Relaxed structures: In7AlAs6Sb2

One point defect at a time was put into In7AlAs6Sb2: As vacancy (site 6 of 6); In vacancy (site 1 of 7). The perfect cell has 32 atoms. Its lattice was held, and the atoms relaxed.

In7AlAs6Sb2 (Pm), relaxed in PBEsol (VASP):
{"group": "Pm", "cell": {"a": 7.541, "b": 4.344, "c": 14.425, "beta": 100.19}, "sites": [["Al", "1a", 0.6737, 0, 0.0677], ["As", "1a", 0.2578, 0, 0.75], ["As", "1a", 0.4965, 0, 0.4955], ["As", "1a", 0.7422, 0, 0.2429], ["As", "1b", 0.0004, 0.5, 0.4946], ["As", "1b", 0.2515, 0.5, 0.2544], ["As", "1b", 0.5144, 0.5, 0.0103], ["In", "1a", 0.1872, 0, 0.5604], ["In", "1a", 0.4365, 0, 0.3113], ["In", "1a", 0.9535, 0, 0.8115], ["In", "1b", 0.2033, 0.5, 0.0709], ["In", "1b", 0.4322, 0.5, 0.8218], ["In", "1b", 0.6845, 0.5, 0.5502], ["In", "1b", 0.9324, 0.5, 0.3065], ["Sb", "1a", 0.9882, 0, 0.0065], ["Sb", "1b", 0.7458, 0.5, 0.7453]]}

A neutral As vacancy (site 6 of 6) in In7AlAs6Sb2 (Pm), 32-atom cell, relaxed in r2SCAN (VASP):
31
Lattice="0 8.7135 0 7.5699 -4.3568 -0.0082 -5.0311 0 -14.2455" pbc="T T T"
In -1.352 2.178 -11.686
In -1.259 6.535 -11.737
In 2.408 -0.058 -11.535
In 2.408 4.415 -11.535
As -0.1 0.009 -10.751
As -0.1 4.347 -10.751
Sb 3.753 2.178 -10.641
Sb 3.693 -2.178 -10.3
In -0.162 0.136 -8.079
In -0.162 4.221 -8.079
In 3.801 2.178 -7.86
In 3.326 -2.178 -7.378
As 1.24 2.178 -7.053
As 4.983 -0.04 -7.04
As 4.983 4.397 -7.04
In 1.616 6.535 -4.688
In 5.188 0.09 -4.426
In 5.188 4.267 -4.426
In 1.327 2.178 -4.346
As -0.949 6.535 -3.681
As -1.226 2.178 -3.646
As 2.674 0.025 -3.497
As 2.674 4.331 -3.497
In 6.242 -2.178 -1.042
Al 2.671 0.003 -1.007
In 6.311 2.178 -1.029
Al 2.671 4.354 -1.007
As 3.72 -2.178 -0.186
As 3.739 2.178 -0.198
Sb 0.15 0.028 -0.073
Sb 0.15 4.329 -0.073

A neutral As vacancy (site 6 of 6) in In7AlAs6Sb2 (Pm), 32-atom cell, relaxed in PBEsol (VASP):
31
Lattice="0 8.6886 0 7.5408 -4.3443 -0.0105 -5.0075 0 -14.1903" pbc="T T T"
In -1.256 6.516 -11.689
In -1.325 2.172 -11.64
In 2.407 -0.073 -11.489
In 2.407 4.418 -11.489
As -0.092 0.003 -10.706
As -0.092 4.342 -10.706
Sb 3.736 2.172 -10.601
Sb 3.711 -2.172 -10.242
In -0.16 0.147 -8.045
In -0.16 4.197 -8.045
In 3.799 2.172 -7.828
In 3.266 -2.172 -7.342
As 4.956 -0.056 -7.027
As 1.248 2.172 -7.025
As 4.956 4.4 -7.027
In 1.6 6.516 -4.667
In 5.167 0.092 -4.42
In 5.167 4.252 -4.42
In 1.318 2.172 -4.332
As -0.942 6.516 -3.665
As -1.227 2.172 -3.639
As 2.662 0.024 -3.498
As 2.662 4.32 -3.498
In 6.212 -2.172 -1.048
Al 2.666 0 -1.006
In 6.289 2.172 -1.024
Al 2.666 4.345 -1.006
As 3.709 -2.172 -0.181
As 3.731 2.172 -0.197
Sb 0.153 0.034 -0.067
Sb 0.153 4.311 -0.067

A neutral In vacancy (site 1 of 7) in In7AlAs6Sb2 (Pm), 32-atom cell, relaxed in r2SCAN (VASP):
31
Lattice="0 8.7135 0 7.5699 -4.3568 -0.0082 -5.0311 0 -14.2455" pbc="T T T"
In -1.161 2.172 -11.727
In -1.161 6.541 -11.727
In 2.431 0 -11.576
In 2.417 4.357 -11.575
As -0.029 0 -10.66
As -0.038 4.357 -10.677
Sb -3.72 2.162 -10.554
Sb -3.72 6.551 -10.554
In -0.008 0 -7.913
In 0.035 4.357 -7.941
In 3.874 -2.27 -7.71
In 3.874 2.27 -7.71
As 1.301 2.18 -7.028
As -2.486 4.357 -7.045
As 1.301 6.533 -7.028
As 5.182 4.357 -6.69
In 5.128 0 -4.389
In 1.252 2.225 -4.324
In 1.252 6.489 -4.324
As 6.196 -2.365 -3.812
As 6.196 2.366 -3.812
As 2.566 0 -3.499
As 2.647 4.357 -3.51
In 6.13 -2.216 -1.207
In 6.13 2.216 -1.207
Al 2.594 4.357 -1.056
Al 2.622 0 -1.024
As 3.663 2.185 -0.171
Sb 0.024 4.357 -0.15
As 3.663 6.528 -0.171
Sb 0.073 0 -0.119

A neutral In vacancy (site 1 of 7) in In7AlAs6Sb2 (Pm), 32-atom cell, relaxed in PBEsol (VASP):
31
Lattice="0 8.6886 0 7.5408 -4.3443 -0.0105 -5.0075 0 -14.1903" pbc="T T T"
In -1.153 2.162 -11.686
In -1.153 6.526 -11.686
In 2.426 0 -11.536
In 2.407 4.344 -11.54
As -0.032 0 -10.601
As -0.045 4.344 -10.631
Sb -3.702 2.152 -10.499
Sb -3.702 6.537 -10.499
In -0.034 0 -7.858
In 0.04 4.344 -7.903
In 3.876 -2.288 -7.659
In 3.876 2.288 -7.659
As 1.3 2.171 -6.998
As -2.476 4.344 -7.015
As 1.3 6.517 -6.998
As 5.171 4.344 -6.528
In 5.137 0 -4.358
In 1.241 2.234 -4.3
In 1.241 6.455 -4.3
As 6.146 -2.42 -3.843
As 6.146 2.42 -3.843
As 2.559 0 -3.511
As 2.707 4.344 -3.548
In 6.101 -2.21 -1.232
In 6.101 2.21 -1.232
Al 2.585 4.344 -1.082
Al 2.615 0 -1.033
As 3.649 2.181 -0.175
Sb 0.018 4.344 -0.167
As 3.649 6.507 -0.175
Sb 0.066 0 -0.13
